Relaxed structures: B13C2

In B13C2, one B atom in 52 (next to 5 B and 1 C) was replaced by N, O or Ga. All runs used one cell of 60 atoms, in which the atoms and the lattice relaxed.

B13C2 (R-3m), relaxed in HSE12s:
{"group": "R-3m", "cell": {"a": 5.623, "c": 12.055}, "sites": [["B", "3a", 0, 0, 0], ["B", "18h", 0.0105, 0.5053, 0.8086], ["B", "18h", 0.1054, 0.2109, 0.3869], ["C", "6c", 0, 0, 0.119]]}

N substituting for B (next to 5 B and 1 C) in B13C2 (R-3m), 1 in 52, relaxed in r2SCAN:
60
Lattice="-5.6078 -3.2437 4.054 5.6106 -3.2393 4.0613 0.0052 6.4784 4.054" pbc="T T T"
C -0.012 0.007 1.438
B -1.375 -0.783 1.715
B 1.352 -0.78 1.724
B -0.01 1.582 1.715
B -2.812 -2.652 3.404
B 2.791 -2.641 3.406
B -3.703 -1.111 3.396
B -1.921 -1.08 3.407
B 1.879 -1.085 3.407
B 3.683 -1.097 3.406
B -0.025 2.204 3.407
B -0.89 3.763 3.396
B 0.891 3.761 3.404
B -2.723 1.572 4.024
B 5.598 -3.232 4.061
B -0.871 -0.559 4.659
B 0.902 -0.521 4.712
B 0.049 1.034 4.659
C -0.009 -3.233 5.493
C -2.674 1.544 5.497
C 2.795 1.624 5.493
B -1.373 -4.024 5.787
B 1.357 -4.039 5.784
B 0 -1.649 5.773
B -4.126 0.811 5.791
B 1.428 0.824 5.773
B 4.177 0.845 5.784
B -2.766 3.168 5.791
B 2.798 3.201 5.787
N -1.357 0.784 5.863
B -2.811 -3.19 6.385
B 2.793 -3.196 6.381
B -4.175 -0.836 6.384
B -1.437 -0.84 6.398
B 1.421 -0.82 6.39
B 4.164 -0.821 6.381
B 0.009 1.665 6.398
B -1.363 4.034 6.384
B 1.357 4.029 6.385
C -2.796 -1.596 6.672
C 2.782 -1.606 6.668
C -0.016 3.22 6.672
B 0.002 -1.039 7.459
B -0.884 0.511 7.533
B 0.901 0.518 7.459
B -2.798 -1.611 8.113
B -0.003 3.229 8.113
B 0.893 -3.756 8.767
B -0.884 -3.745 8.764
B 0.026 -2.179 8.756
B -3.702 1.105 8.769
B -1.912 1.104 8.761
B 1.9 1.067 8.756
B 3.7 1.105 8.767
B 2.801 2.638 8.764
B -2.808 2.653 8.769
B 0.021 -1.573 10.448
B -1.367 0.789 10.443
B 1.373 0.768 10.448
C 0 0 10.73

N substituting for B (next to 5 B and 1 C) in B13C2 (R-3m), 1 in 52, relaxed in PBEsol:
60
Lattice="-5.5928 -3.2361 4.0425 5.6008 -3.2336 4.0556 0.0062 6.4616 4.0425" pbc="T T T"
C -0.011 0.007 1.445
B -1.372 -0.78 1.711
B 1.349 -0.779 1.721
B -0.01 1.579 1.711
B -2.804 -2.647 3.396
B 2.785 -2.636 3.402
B -3.694 -1.11 3.387
B -1.917 -1.077 3.399
B 1.877 -1.084 3.4
B 3.675 -1.094 3.402
B -0.026 2.199 3.399
B -0.886 3.754 3.387
B 0.89 3.751 3.396
B -2.704 1.561 4.013
B 5.587 -3.226 4.056
B -0.868 -0.555 4.65
B 0.9 -0.52 4.702
B 0.047 1.029 4.65
C -0.005 -3.227 5.49
C -2.651 1.53 5.491
C 2.792 1.618 5.49
B -1.367 -4.015 5.773
B 1.356 -4.033 5.772
B 0.003 -1.647 5.76
B -4.108 0.81 5.773
B 1.428 0.821 5.76
B 4.171 0.842 5.772
B -2.756 3.153 5.773
B 2.794 3.191 5.773
N -1.352 0.78 5.854
B -2.801 -3.182 6.37
B 2.789 -3.189 6.368
B -4.163 -0.835 6.367
B -1.431 -0.836 6.381
B 1.42 -0.82 6.374
B 4.157 -0.821 6.368
B 0.008 1.657 6.381
B -1.358 4.023 6.367
B 1.355 4.017 6.37
C -2.787 -1.593 6.646
C 2.777 -1.604 6.645
C -0.014 3.211 6.646
B 0.005 -1.038 7.442
B 0.901 0.514 7.442
B -0.879 0.507 7.513
B -2.787 -1.61 8.093
B 0.001 3.218 8.093
B -0.876 -3.737 8.742
B 0.896 -3.75 8.748
B 0.033 -2.177 8.736
B -3.689 1.1 8.745
B -1.905 1.1 8.739
B 1.902 1.06 8.736
B 3.695 1.099 8.748
B -2.797 2.644 8.745
B 2.798 2.627 8.742
B 0.029 -1.571 10.424
B -1.36 0.785 10.418
B 1.376 0.76 10.424
C 0.004 -0.003 10.696

N substituting for B (next to 5 B and 1 C) in B13C2 (R-3m), 1 in 52, relaxed in HSE06:
60
Lattice="-5.5924 -3.2344 4.0454 5.5953 -3.2305 4.0524 0.0049 6.4604 4.0454" pbc="T T T"
C -0.013 0.007 1.437
B -1.371 -0.78 1.713
B 1.347 -0.778 1.72
B -0.01 1.577 1.713
B -2.803 -2.639 3.394
B 2.782 -2.626 3.395
B -3.69 -1.111 3.386
B -1.914 -1.073 3.4
B 1.868 -1.079 3.399
B 3.665 -1.096 3.395
B -0.027 2.194 3.4
B 0.884 3.747 3.394
B -0.883 3.751 3.386
B -2.713 1.566 4.015
B 5.582 -3.223 4.052
B -0.873 -0.552 4.658
B 0.898 -0.518 4.704
B 0.042 1.032 4.658
C -0.009 -3.222 5.484
C -2.651 1.531 5.489
C 2.785 1.619 5.484
B -1.368 -4.011 5.773
B 1.351 -4.029 5.77
B 0.001 -1.642 5.761
B -4.109 0.81 5.778
N -1.348 0.778 5.844
B 1.422 0.821 5.761
B 4.165 0.845 5.77
B -2.755 3.154 5.778
B 2.79 3.19 5.773
B -2.805 -3.178 6.372
B 2.786 -3.185 6.367
B -4.164 -0.835 6.372
B -1.431 -0.834 6.384
B 1.414 -0.816 6.375
B 4.151 -0.82 6.367
B 0.006 1.656 6.384
B -1.358 4.023 6.372
B 1.349 4.018 6.372
C -2.787 -1.59 6.656
C 2.772 -1.6 6.652
C -0.017 3.209 6.656
B 0.003 -1.035 7.441
B 0.898 0.515 7.441
B -0.883 0.51 7.51
B -2.789 -1.607 8.097
B -0.003 3.219 8.097
B -0.875 -3.731 8.748
B 0.027 -2.168 8.737
B -1.906 1.1 8.741
B 1.891 1.061 8.737
B 2.794 2.623 8.748
B 0.887 -3.744 8.752
B -3.688 1.107 8.754
B 3.686 1.103 8.752
B -2.802 2.641 8.754
B 0.023 -1.568 10.424
B -1.363 0.787 10.419
B 1.369 0.764 10.424
C 0 0 10.705

N substituting for B (next to 5 B and 1 C) in B13C2 (R-3m), 1 in 52, relaxed in HSE12s:
60
Lattice="-5.5807 -3.228 4.0412 5.5835 -3.2236 4.0486 0.0052 6.447 4.0412" pbc="T T T"
C -0.013 0.007 1.436
B -1.368 -0.778 1.711
B 1.343 -0.776 1.72
B -0.01 1.573 1.711
B -2.797 -2.639 3.392
B 2.777 -2.627 3.394
B -3.685 -1.106 3.385
B -1.911 -1.071 3.397
B 1.866 -1.077 3.396
B 3.663 -1.091 3.394
B -0.028 2.19 3.397
B -0.885 3.745 3.385
B 0.887 3.742 3.392
B 5.571 -3.216 4.048
B -2.707 1.563 4.012
B -0.874 -0.55 4.654
B 0.897 -0.518 4.699
B 0.04 1.032 4.654
C -0.009 -3.216 5.479
C -2.644 1.527 5.483
C 2.78 1.616 5.479
B -1.364 -4.003 5.769
B 1.348 -4.02 5.765
B 0 -1.641 5.756
B -4.099 0.807 5.774
N -1.344 0.776 5.837
B 1.421 0.82 5.756
B 4.156 0.843 5.765
B -2.748 3.147 5.774
B 2.784 3.183 5.769
B -2.798 -3.171 6.364
B 2.779 -3.178 6.36
B -4.155 -0.834 6.365
B -1.43 -0.832 6.377
B 1.412 -0.815 6.368
B 4.142 -0.818 6.36
B 0.005 1.655 6.377
B -1.355 4.015 6.365
B 1.347 4.009 6.364
C -2.782 -1.587 6.649
C 2.766 -1.597 6.646
C -0.017 3.203 6.649
B 0.003 -1.035 7.434
B 0.897 0.515 7.434
B -0.884 0.51 7.499
B -2.783 -1.604 8.089
B -0.002 3.212 8.089
B -0.878 -3.727 8.738
B 0.89 -3.738 8.742
B 0.028 -2.165 8.729
B -3.684 1.101 8.743
B -1.902 1.098 8.732
B 1.889 1.058 8.729
B 3.682 1.099 8.742
B -2.796 2.64 8.743
B 2.788 2.624 8.738
B 0.024 -1.564 10.414
B -1.359 0.785 10.407
B 1.366 0.761 10.414
C 0.001 0 10.694

O substituting for B (next to 5 B and 1 C) in B13C2 (R-3m), 1 in 52, relaxed in r2SCAN:
60
Lattice="-5.6235 -3.2204 4.0811 5.6541 -3.2644 4.0882 -0.0228 6.4803 4.0811" pbc="T T T"
C -0.002 0.001 1.44
B -1.38 -0.779 1.713
B 1.37 -0.791 1.732
B -0.016 1.585 1.713
B 2.806 -2.664 3.433
B -2.847 -2.64 3.442
B -3.726 -1.07 3.437
B -1.924 -1.093 3.41
B 1.903 -1.099 3.404
B 3.71 -1.097 3.433
B -0.015 2.213 3.41
B -0.937 3.762 3.437
B 0.863 3.785 3.442
B -2.702 1.56 4.021
B 5.642 -3.257 4.089
B -0.749 -0.679 4.564
B 0.213 0.988 4.564
B 0.958 -0.553 4.76
C -3.051 1.762 5.444
C 0.014 -3.246 5.516
C 2.818 1.611 5.516
B -1.37 -4.012 5.83
B 1.388 -4.038 5.831
B 0.027 -1.666 5.807
B 1.457 0.81 5.807
B 4.191 0.817 5.831
B -4.238 0.864 5.842
B -2.867 3.238 5.842
B 2.79 3.193 5.83
O -1.304 0.753 6.142
B -2.805 -3.167 6.426
B 2.833 -3.221 6.42
B -4.183 -0.796 6.407
B -1.397 -0.831 6.425
B 4.205 -0.843 6.42
B 0.021 1.626 6.425
B -1.402 4.02 6.407
B 1.34 4.012 6.426
B 1.453 -0.839 6.457
C 2.833 -1.635 6.697
C -2.791 -1.545 6.708
C -0.057 3.189 6.708
B 0.026 -1.065 7.517
B 0.936 0.51 7.517
B -0.845 0.488 7.679
B -2.775 -1.562 8.157
B -0.035 3.184 8.157
B -0.885 -3.756 8.82
B 0.91 -3.757 8.824
B 0.004 -2.189 8.817
B -3.733 1.117 8.828
B 1.898 1.091 8.817
B 3.709 1.09 8.824
B 2.81 2.644 8.82
B -2.834 2.674 8.828
B -1.927 1.113 8.853
B -1.398 0.807 10.529
B -0.022 -1.568 10.552
B 1.347 0.803 10.552
C -0.024 0.014 10.812

O substituting for B (next to 5 B and 1 C) in B13C2 (R-3m), 1 in 52, relaxed in PBEsol:
60
Lattice="-5.6004 -3.2166 4.068 5.6337 -3.2526 4.0851 -0.0146 6.4584 4.068" pbc="T T T"
C -0.006 0.004 1.443
B -1.377 -0.775 1.709
B 1.36 -0.785 1.729
B -0.018 1.58 1.709
B 2.787 -2.651 3.435
B -2.833 -2.643 3.425
B -3.718 -1.082 3.422
B -1.921 -1.089 3.4
B 1.889 -1.091 3.394
B 3.69 -1.088 3.435
B -0.018 2.208 3.4
B -0.922 3.761 3.422
B 0.872 3.775 3.425
B -2.565 1.481 4
B 5.62 -3.244 4.084
B -0.745 -0.671 4.549
B 0.209 0.98 4.549
B 0.954 -0.551 4.756
C -2.946 1.701 5.426
C 0.012 -3.237 5.516
C 2.809 1.608 5.516
B -1.367 -4 5.822
B 1.38 -4.029 5.823
B 0.027 -1.66 5.796
B 1.452 0.807 5.796
B 4.179 0.82 5.823
B -4.197 0.852 5.807
B -2.836 3.209 5.807
B 2.781 3.184 5.822
O -1.324 0.765 6.156
B -2.797 -3.158 6.411
B 2.819 -3.208 6.412
B -4.165 -0.8 6.386
B -1.396 -0.826 6.402
B 1.451 -0.838 6.446
B 4.188 -0.838 6.412
B 0.017 1.622 6.402
B -1.39 4.007 6.386
B 1.336 4.001 6.411
C 2.813 -1.624 6.684
C -2.78 -1.545 6.683
C -0.052 3.18 6.683
B 0.028 -1.063 7.499
B 0.935 0.507 7.499
B -0.841 0.485 7.676
B -2.759 -1.556 8.138
B -0.032 3.168 8.138
B 0.909 -3.751 8.804
B -0.879 -3.745 8.799
B 0.013 -2.184 8.799
B -3.713 1.108 8.804
B -1.916 1.106 8.841
B 1.898 1.081 8.799
B 3.703 1.088 8.804
B 2.803 2.634 8.799
B -2.816 2.661 8.804
B -0.002 -1.566 10.514
B -1.386 0.8 10.509
B 1.355 0.785 10.514
C -0.016 0.009 10.775

O substituting for B (next to 5 B and 1 C) in B13C2 (R-3m), 1 in 52, relaxed in HSE06:
60
Lattice="-5.6064 -3.2113 4.074 5.6339 -3.2527 4.0788 -0.0222 6.461 4.074" pbc="T T T"
C -0.005 0.003 1.441
B -1.377 -0.777 1.71
B 1.363 -0.787 1.73
B -0.016 1.581 1.71
B 2.794 -2.654 3.425
B -2.836 -2.632 3.436
B -3.717 -1.067 3.43
B -1.921 -1.087 3.402
B 1.893 -1.093 3.398
B 3.695 -1.093 3.425
B -0.019 2.207 3.402
B -0.935 3.752 3.43
B 0.862 3.773 3.436
B -2.681 1.548 4.006
B 5.619 -3.244 4.08
B -0.752 -0.678 4.562
B 0.211 0.99 4.562
B 0.952 -0.55 4.754
C -3.021 1.744 5.443
C 0.011 -3.234 5.509
C 2.807 1.608 5.509
B -1.368 -4 5.82
B 1.381 -4.027 5.819
B 0.026 -1.661 5.799
B 1.452 0.808 5.799
B 4.178 0.818 5.819
B -4.222 0.855 5.834
B -2.851 3.229 5.834
B 2.78 3.185 5.82
O -1.3 0.75 6.107
B -2.799 -3.157 6.414
B 2.82 -3.21 6.405
B -4.172 -0.796 6.398
B -1.396 -0.825 6.413
B 1.444 -0.834 6.445
B 4.19 -0.838 6.405
B 0.017 1.622 6.413
B -1.397 4.011 6.398
B 1.334 4.002 6.414
C 2.817 -1.626 6.679
C -2.783 -1.541 6.694
C -0.057 3.181 6.694
B 0.023 -1.058 7.501
B 0.928 0.509 7.501
B -0.851 0.491 7.653
B -2.765 -1.558 8.143
B -0.033 3.174 8.143
B -0.884 -3.741 8.803
B 0.907 -3.744 8.807
B 0.005 -2.179 8.802
B -3.724 1.114 8.814
B -1.925 1.111 8.834
B 1.89 1.085 8.802
B 3.696 1.087 8.807
B 2.798 2.636 8.803
B -2.827 2.668 8.814
B -0.02 -1.562 10.528
B -1.395 0.805 10.508
B 1.343 0.798 10.528
C -0.025 0.014 10.788

O substituting for B (next to 5 B and 1 C) in B13C2 (R-3m), 1 in 52, relaxed in HSE12s:
60
Lattice="-5.5962 -3.2039 4.0713 5.6225 -3.2462 4.0739 -0.0234 6.4484 4.0713" pbc="T T T"
C -0.005 0.003 1.44
B -1.374 -0.775 1.708
B 1.359 -0.785 1.729
B -0.015 1.577 1.708
B 2.788 -2.652 3.423
B -2.831 -2.63 3.434
B -3.712 -1.06 3.429
B -1.919 -1.085 3.397
B 1.89 -1.091 3.395
B 3.691 -1.088 3.423
B -0.02 2.204 3.397
B -0.938 3.745 3.429
B 0.862 3.767 3.434
B -2.684 1.55 4.004
B 5.608 -3.238 4.075
B -0.747 -0.681 4.552
B 0.216 0.988 4.552
B 0.953 -0.55 4.75
C -3.026 1.747 5.44
C 0.01 -3.228 5.503
C 2.8 1.606 5.503
B -1.366 -3.991 5.817
B 1.377 -4.017 5.814
B 0.025 -1.659 5.794
B 1.449 0.808 5.794
B 4.168 0.816 5.814
B -4.217 0.854 5.832
B -2.848 3.225 5.832
B 2.773 3.178 5.817
O -1.295 0.747 6.117
B 2.815 -3.202 6.397
B -2.794 -3.148 6.408
B -4.164 -0.793 6.393
B -1.395 -0.819 6.405
B 1.442 -0.832 6.44
B 4.181 -0.836 6.397
B 0.012 1.617 6.405
B -1.395 4.002 6.393
B 1.329 3.994 6.408
C 2.813 -1.624 6.674
C -2.778 -1.535 6.688
C -0.06 3.173 6.688
B 0.022 -1.056 7.495
B 0.926 0.509 7.495
B -0.855 0.494 7.643
B -2.758 -1.553 8.136
B -0.035 3.165 8.136
B -0.888 -3.734 8.795
B 0.907 -3.736 8.798
B 0.004 -2.174 8.794
B -3.722 1.111 8.807
B -1.923 1.11 8.83
B 1.885 1.083 8.794
B 3.689 1.083 8.798
B 2.79 2.636 8.795
B -2.823 2.668 8.807
B -0.023 -1.557 10.52
B -1.394 0.805 10.5
B 1.337 0.798 10.52
C -0.027 0.016 10.779

Ga substituting for B (next to 5 B and 1 C) in B13C2 (R-3m), 1 in 52, relaxed in r2SCAN:
60
Lattice="-5.6777 -3.2592 4.0438 5.732 -3.3094 4.0789 -0.0163 6.5466 4.0438" pbc="T T T"
C 0.021 -0.012 1.435
B -1.374 -0.784 1.718
B 1.411 -0.815 1.715
B -0.008 1.582 1.718
B -2.853 -2.66 3.417
B 2.865 -2.71 3.407
B -3.746 -1.084 3.416
B -1.942 -1.098 3.411
B 1.969 -1.137 3.378
B 3.78 -1.126 3.407
B -0.02 2.231 3.411
B -0.934 3.787 3.416
B 0.877 3.801 3.417
B 5.726 -3.306 4.075
B -0.765 -0.675 4.635
B 0.202 1 4.635
B 0.983 -0.568 4.722
C -3.175 1.833 5.376
C 0.062 -3.308 5.501
C 2.896 1.6 5.501
B -1.355 -4.071 5.762
B 1.444 -4.076 5.808
B 0.083 -1.735 5.789
B 1.544 0.795 5.789
B 4.252 0.787 5.808
B -4.341 0.868 5.783
Ga -1.632 0.942 5.763
B 2.848 3.209 5.762
B -2.922 3.326 5.783
B 2.902 -3.258 6.402
B -2.817 -3.247 6.366
B 1.517 -0.876 6.385
B 4.273 -0.884 6.402
B -4.226 -0.823 6.379
B -1.4 4.071 6.379
B 1.403 4.063 6.366
B -1.366 -1.029 6.46
B 0.208 1.697 6.46
C 2.901 -1.675 6.638
C -2.825 -1.645 6.666
C 0.012 3.269 6.666
B 0.083 -1.101 7.485
B 0.995 0.479 7.485
B -0.758 0.438 7.594
B 2.705 -1.562 8.039
B -2.804 -1.642 8.11
B 0.02 3.25 8.11
B -3.748 1.114 8.733
B -1.946 1.123 8.721
B -2.838 2.689 8.733
B -0.876 -3.835 8.761
B 0.936 -3.814 8.779
B -0.015 -2.276 8.786
B 3.771 1.097 8.779
B 1.963 1.151 8.786
B 2.883 2.676 8.761
B -1.359 0.784 10.409
B -0.016 -1.616 10.475
B 1.392 0.822 10.475
C 0.007 -0.004 10.723

Ga substituting for B (next to 5 B and 1 C) in B13C2 (R-3m), 1 in 52, relaxed in PBEsol:
60
Lattice="-5.6662 -3.2522 4.0303 5.7218 -3.3035 4.0664 -0.0166 6.5332 4.0303" pbc="T T T"
C 0.024 -0.014 1.44
B -1.37 -0.783 1.713
B 1.409 -0.814 1.711
B -0.007 1.577 1.713
B 2.863 -2.702 3.395
B -2.846 -2.649 3.41
B -3.734 -1.08 3.407
B -1.935 -1.095 3.403
B 1.969 -1.137 3.37
B 3.771 -1.128 3.395
B -0.019 2.224 3.403
B -0.932 3.774 3.407
B 0.871 3.789 3.41
B 5.717 -3.301 4.063
B -0.761 -0.676 4.625
B 0.205 0.997 4.625
B 0.982 -0.567 4.707
C -3.182 1.837 5.365
C 0.064 -3.303 5.493
C 2.893 1.596 5.493
B -1.349 -4.064 5.741
Ga -1.634 0.943 5.726
B 2.845 3.2 5.741
B 1.443 -4.066 5.79
B 0.086 -1.733 5.774
B 1.544 0.792 5.774
B 4.243 0.783 5.79
B -4.334 0.863 5.768
B -2.914 3.322 5.768
B -2.81 -3.239 6.347
B 1.4 4.053 6.347
B 2.9 -3.252 6.384
B -1.363 -1.02 6.434
B 1.517 -0.876 6.365
B 4.267 -0.885 6.384
B -4.215 -0.825 6.36
B 0.202 1.69 6.434
B -1.393 4.063 6.36
C 2.899 -1.674 6.605
C -2.821 -1.642 6.634
C 0.012 3.264 6.634
B 0.084 -1.099 7.462
B 0.994 0.477 7.462
B -0.757 0.437 7.561
B 2.669 -1.541 8.005
B -2.799 -1.642 8.083
B 0.022 3.244 8.083
B -0.871 -3.828 8.733
B -3.736 1.112 8.704
B -1.94 1.12 8.687
B -2.831 2.679 8.704
B 2.88 2.668 8.733
B 0.932 -3.805 8.751
B -0.015 -2.274 8.757
B 1.962 1.15 8.757
B 3.761 1.095 8.751
B -0.017 -1.613 10.443
B -1.355 0.782 10.373
B 1.388 0.821 10.443
C 0.009 -0.005 10.678

Ga substituting for B (next to 5 B and 1 C) in B13C2 (R-3m), 1 in 52, relaxed in HSE06:
60
Lattice="-5.6597 -3.238 4.043 5.7214 -3.3033 4.0764 -0.0257 6.5204 4.043" pbc="T T T"
C 0.02 -0.011 1.435
B -1.373 -0.777 1.719
B 1.407 -0.813 1.708
B -0.014 1.578 1.719
B 2.859 -2.711 3.402
B -2.853 -2.649 3.417
B -3.753 -1.069 3.421
B -1.947 -1.084 3.415
B 1.966 -1.135 3.365
B 3.777 -1.121 3.402
B -0.034 2.228 3.415
B -0.951 3.785 3.421
B 0.867 3.795 3.417
B 5.707 -3.295 4.073
B -0.727 -0.671 4.593
B 0.218 0.965 4.593
B 1.001 -0.578 4.726
C -3.183 1.838 5.369
C 0.065 -3.293 5.495
C 2.884 1.591 5.495
B 1.449 -4.06 5.805
B -1.355 -4.05 5.755
B 0.093 -1.728 5.777
B 1.543 0.783 5.777
B 4.241 0.775 5.805
B -4.348 0.871 5.782
Ga -1.66 0.958 5.794
B 2.83 3.198 5.755
B -2.929 3.33 5.782
B 2.898 -3.252 6.397
B -2.804 -3.229 6.356
B 1.525 -0.88 6.377
B 4.265 -0.884 6.397
B -4.226 -0.8 6.386
B 1.394 4.043 6.356
B -1.42 4.06 6.386
B -1.341 -1.059 6.5
B 0.246 1.691 6.5
C 2.896 -1.672 6.633
C -2.806 -1.618 6.657
C -0.002 3.239 6.657
B 0.107 -1.102 7.49
B 1.007 0.458 7.49
B -0.739 0.427 7.614
B 2.699 -1.558 8.033
B -2.796 -1.614 8.107
B 0 3.228 8.107
B -3.755 1.114 8.727
B -1.953 1.127 8.714
B -2.842 2.695 8.727
B -0.877 -3.821 8.756
B 0.944 -3.805 8.776
B -0.017 -2.27 8.791
B 1.958 1.149 8.791
B 3.767 1.085 8.776
B 2.871 2.67 8.756
B -1.361 0.786 10.403
B -0.019 -1.608 10.471
B 1.383 0.821 10.471
C 0 0 10.72

Ga substituting for B (next to 5 B and 1 C) in B13C2 (R-3m), 1 in 52, relaxed in HSE12s:
60
Lattice="-5.6497 -3.232 4.0394 5.7119 -3.2977 4.0731 -0.0258 6.5088 4.0394" pbc="T T T"
C 0.02 -0.011 1.433
B -1.37 -0.775 1.717
B 1.404 -0.811 1.707
B -0.014 1.574 1.717
B 2.854 -2.707 3.4
B -2.848 -2.645 3.413
B -3.748 -1.067 3.417
B -1.942 -1.082 3.411
B 1.961 -1.132 3.362
B 3.771 -1.118 3.4
B -0.034 2.223 3.411
B -0.95 3.779 3.417
B 0.866 3.789 3.413
B 5.698 -3.29 4.07
B -0.726 -0.67 4.587
B 0.217 0.964 4.587
B 1.002 -0.578 4.721
C -3.179 1.835 5.362
C 0.064 -3.287 5.489
C 2.879 1.588 5.489
B 1.445 -4.053 5.8
B -1.352 -4.042 5.751
B 0.093 -1.725 5.771
B 1.54 0.782 5.771
B 4.232 0.774 5.8
B -4.34 0.871 5.777
Ga -1.661 0.959 5.797
B 2.825 3.191 5.751
B -2.924 3.323 5.777
B -2.799 -3.222 6.35
B 1.391 4.035 6.35
B 2.893 -3.245 6.392
B 1.523 -0.879 6.371
B 4.257 -0.883 6.392
B -4.217 -0.799 6.379
B -1.417 4.052 6.379
B -1.338 -1.06 6.495
B 0.249 1.688 6.495
C 2.891 -1.669 6.629
C -2.801 -1.614 6.652
C -0.003 3.232 6.652
B 0.108 -1.102 7.484
B 1.008 0.457 7.484
B -0.737 0.426 7.61
B 2.696 -1.557 8.026
B -2.791 -1.612 8.1
B 0.001 3.223 8.1
B -0.876 -3.815 8.749
B -3.749 1.111 8.72
B -1.948 1.125 8.709
B -2.837 2.691 8.72
B 2.866 2.666 8.749
B 0.944 -3.798 8.768
B -0.016 -2.264 8.783
B 1.953 1.146 8.783
B 3.761 1.082 8.768
B -1.357 0.784 10.394
B -0.019 -1.605 10.462
B 1.38 0.818 10.462
C 0 0 10.712
